Relaxed structures: Nb6MoCr

Films of Nb6MoCr with (100) faces were cut to different thicknesses. Each has the bulk's composition, and bare surfaces. Indices refer to the conventional cell of the ordered crystal (I4/mmm). On the tetragonal axes of the simpler crystal in which Cr and Mo aren't told apart, (100) is of the type {110}. The in-plane lattice was held at the bulk's, and all atoms relaxed.

The (100) surface of Nb6MoCr (I4/mmm), 4.5 Å film, relaxed in PBEsol:
16
Lattice="4.5053 0 0 0 12.931 0 0 0 15.2548" pbc="T T F"
Nb 2.253 3.174 6.543
Nb 0 4.892 6.521
Mo 2.253 6.466 6.516
Nb 0 8.039 6.521
Nb 2.253 9.757 6.543
Nb 0 1.524 6.653
Nb 0 11.407 6.653
Cr 2.253 0 6.883
Cr 0 6.466 8.372
Nb 2.253 4.942 8.602
Nb 2.253 7.989 8.602
Mo 0 0 8.739
Nb 2.253 1.573 8.734
Nb 0 3.291 8.712
Nb 0 9.64 8.712
Nb 2.253 11.358 8.734

The (100) surface of Nb6MoCr (I4/mmm), 4.5 Å film, relaxed in r2SCAN:
16
Lattice="4.5411 0 0 0 13.0663 0 0 0 15.2548" pbc="T T F"
Nb 2.271 3.202 6.527
Nb 0 4.949 6.509
Mo 2.271 6.533 6.497
Nb 0 8.117 6.509
Nb 2.271 9.865 6.527
Nb 0 1.536 6.659
Nb 0 11.53 6.659
Cr 2.271 0 6.892
Cr 0 6.533 8.362
Nb 2.271 4.997 8.595
Nb 2.271 8.069 8.595
Nb 2.271 1.584 8.746
Nb 0 3.331 8.728
Nb 0 9.735 8.728
Nb 2.271 11.482 8.746
Mo 0 0 8.758

The (100) surface of Nb6MoCr (I4/mmm), 6.8 Å film, spin-polarized, relaxed in PBEsol (doubtful: the cells may be in different spin or electronic states, so their differences needn't come from the stated change):
24
Lattice="4.5053 0 0 0 12.931 0 0 0 17.5095" pbc="T T F"
Nb 0 1.548 6.513
Nb 2.253 3.2 6.481
Nb 2.253 9.731 6.481
Nb 0 11.383 6.513
Nb 0 4.926 6.556
Mo 2.253 6.466 6.605
Nb 0 8.005 6.556
Cr 2.253 0 6.704
Mo 0 0 8.755
Nb 2.253 1.587 8.755
Nb 0 3.235 8.755
Nb 2.253 4.897 8.755
Cr 0 6.466 8.755
Nb 2.253 8.034 8.755
Nb 0 9.696 8.755
Nb 2.253 11.344 8.755
Cr 2.253 0 10.806
Mo 2.253 6.466 10.904
Nb 0 1.548 10.996
Nb 2.253 3.2 11.028
Nb 0 4.926 10.954
Nb 0 8.005 10.954
Nb 2.253 9.731 11.028
Nb 0 11.383 10.996

The (100) surface of Nb6MoCr (I4/mmm), 6.8 Å film, spin-polarized, relaxed in r2SCAN (doubtful):
24
Lattice="4.5411 0 0 0 13.0663 0 0 0 17.5095" pbc="T T F"
Nb 2.271 3.263 6.444
Nb 2.271 9.803 6.444
Nb 0 1.609 6.486
Nb 0 4.973 6.524
Nb 0 8.093 6.524
Nb 0 11.458 6.486
Cr 2.271 0 6.608
Mo 2.271 6.533 6.595
Mo 0 0 8.755
Nb 2.271 1.643 8.755
Nb 0 3.285 8.755
Nb 2.271 4.938 8.755
Cr 0 6.533 8.755
Nb 2.271 8.128 8.755
Nb 0 9.781 8.755
Nb 2.271 11.424 8.755
Cr 2.271 0 10.902
Mo 2.271 6.533 10.914
Nb 0 1.609 11.024
Nb 0 4.973 10.985
Nb 0 8.093 10.985
Nb 0 11.458 11.024
Nb 2.271 3.263 11.065
Nb 2.271 9.803 11.065

The (100) surface of Nb6MoCr (I4/mmm), 9.0 Å film, relaxed in PBEsol:
32
Lattice="4.5053 0 0 0 12.931 0 0 0 19.7643" pbc="T T F"
Nb 2.253 3.169 6.526
Nb 2.253 9.762 6.526
Nb 0 1.512 6.572
Nb 0 4.934 6.564
Mo 2.253 6.466 6.591
Nb 0 7.997 6.564
Nb 0 11.419 6.572
Cr 2.253 0 6.793
Nb 0 3.24 8.712
Nb 2.253 4.898 8.71
Cr 0 6.466 8.668
Nb 2.253 8.033 8.71
Nb 0 9.691 8.712
Mo 0 0 8.79
Nb 2.253 1.564 8.778
Nb 2.253 11.367 8.778
Nb 0 4.901 10.986
Mo 2.253 6.466 10.974
Nb 0 8.03 10.986
Cr 2.253 0 11.096
Nb 0 1.567 11.055
Nb 2.253 3.225 11.052
Nb 2.253 9.706 11.052
Nb 0 11.364 11.055
Cr 0 6.466 12.971
Mo 0 0 13.174
Nb 2.253 1.532 13.2
Nb 0 3.296 13.238
Nb 2.253 4.954 13.192
Nb 2.253 7.977 13.192
Nb 0 9.635 13.238
Nb 2.253 11.399 13.2

The (100) surface of Nb6MoCr (I4/mmm), 9.0 Å film, relaxed in r2SCAN:
32
Lattice="4.5411 0 0 0 13.0663 0 0 0 19.7643" pbc="T T F"
Nb 2.271 3.193 6.515
Nb 2.271 9.873 6.515
Nb 0 1.518 6.553
Nb 0 4.996 6.556
Mo 2.271 6.533 6.56
Nb 0 8.07 6.556
Nb 0 11.549 6.553
Cr 2.271 0 6.77
Nb 0 3.27 8.703
Nb 2.271 4.959 8.699
Cr 0 6.533 8.663
Nb 2.271 8.107 8.699
Nb 0 9.797 8.703
Mo 0 0 8.78
Nb 2.271 1.571 8.775
Nb 2.271 11.496 8.775
Nb 0 4.962 10.989
Mo 2.271 6.533 10.984
Nb 0 8.104 10.989
Cr 2.271 0 11.101
Nb 0 1.574 11.066
Nb 2.271 3.264 11.062
Nb 2.271 9.803 11.062
Nb 0 11.492 11.066
Cr 0 6.533 12.995
Mo 0 0 13.204
Nb 2.271 1.537 13.208
Nb 0 3.34 13.249
Nb 2.271 5.015 13.211
Nb 2.271 8.051 13.211
Nb 0 9.726 13.249
Nb 2.271 11.529 13.208

The (100) surface of Nb6MoCr (I4/mmm), 11.3 Å film, relaxed in PBEsol:
40
Lattice="4.5053 0 0 0 12.931 0 0 0 22.019" pbc="T T F"
Nb 0 1.519 6.539
Nb 2.253 3.179 6.501
Nb 2.253 9.752 6.501
Nb 0 11.412 6.539
Nb 0 4.93 6.564
Mo 2.253 6.466 6.614
Nb 0 8.001 6.564
Cr 2.253 0 6.737
Nb 0 3.249 8.721
Nb 2.253 4.909 8.741
Cr 0 6.466 8.708
Nb 2.253 8.022 8.741
Nb 0 9.682 8.721
Mo 0 0 8.753
Nb 2.253 1.56 8.759
Nb 2.253 11.371 8.759
Cr 2.253 0 11.01
Nb 0 1.55 11.01
Nb 2.253 3.22 11.01
Nb 0 4.925 11.01
Mo 2.253 6.466 11.01
Nb 0 8.006 11.01
Nb 2.253 9.711 11.01
Nb 0 11.381 11.01
Mo 0 0 13.266
Nb 2.253 1.56 13.26
Nb 0 3.249 13.298
Nb 2.253 4.909 13.278
Cr 0 6.466 13.311
Nb 2.253 8.022 13.278
Nb 0 9.682 13.298
Nb 2.253 11.371 13.26
Cr 2.253 0 15.282
Mo 2.253 6.466 15.405
Nb 0 1.519 15.48
Nb 2.253 3.179 15.518
Nb 0 4.93 15.455
Nb 0 8.001 15.455
Nb 2.253 9.752 15.518
Nb 0 11.412 15.48

The (100) surface of Nb6MoCr (I4/mmm), 11.3 Å film, relaxed in r2SCAN:
40
Lattice="4.5411 0 0 0 13.0663 0 0 0 22.019" pbc="T T F"
Nb 0 1.523 6.512
Nb 2.271 3.206 6.478
Nb 0 4.995 6.544
Nb 0 8.072 6.544
Nb 2.271 9.86 6.478
Nb 0 11.544 6.512
Mo 2.271 6.533 6.578
Cr 2.271 0 6.707
Mo 0 0 8.737
Nb 2.271 1.568 8.749
Nb 0 3.281 8.704
Nb 2.271 4.969 8.724
Cr 0 6.533 8.692
Nb 2.271 8.097 8.724
Nb 0 9.785 8.704
Nb 2.271 11.498 8.749
Cr 2.271 0 11.01
Nb 0 1.556 11.01
Nb 2.271 3.259 11.01
Nb 0 4.984 11.01
Mo 2.271 6.533 11.01
Nb 0 8.083 11.01
Nb 2.271 9.807 11.01
Nb 0 11.51 11.01
Mo 0 0 13.282
Nb 2.271 1.568 13.27
Nb 0 3.281 13.315
Nb 2.271 4.969 13.295
Cr 0 6.533 13.327
Nb 2.271 8.097 13.295
Nb 0 9.785 13.315
Nb 2.271 11.498 13.27
Cr 2.271 0 15.312
Mo 2.271 6.533 15.441
Nb 0 1.523 15.507
Nb 2.271 3.206 15.541
Nb 0 4.995 15.475
Nb 0 8.072 15.475
Nb 2.271 9.86 15.541
Nb 0 11.544 15.507
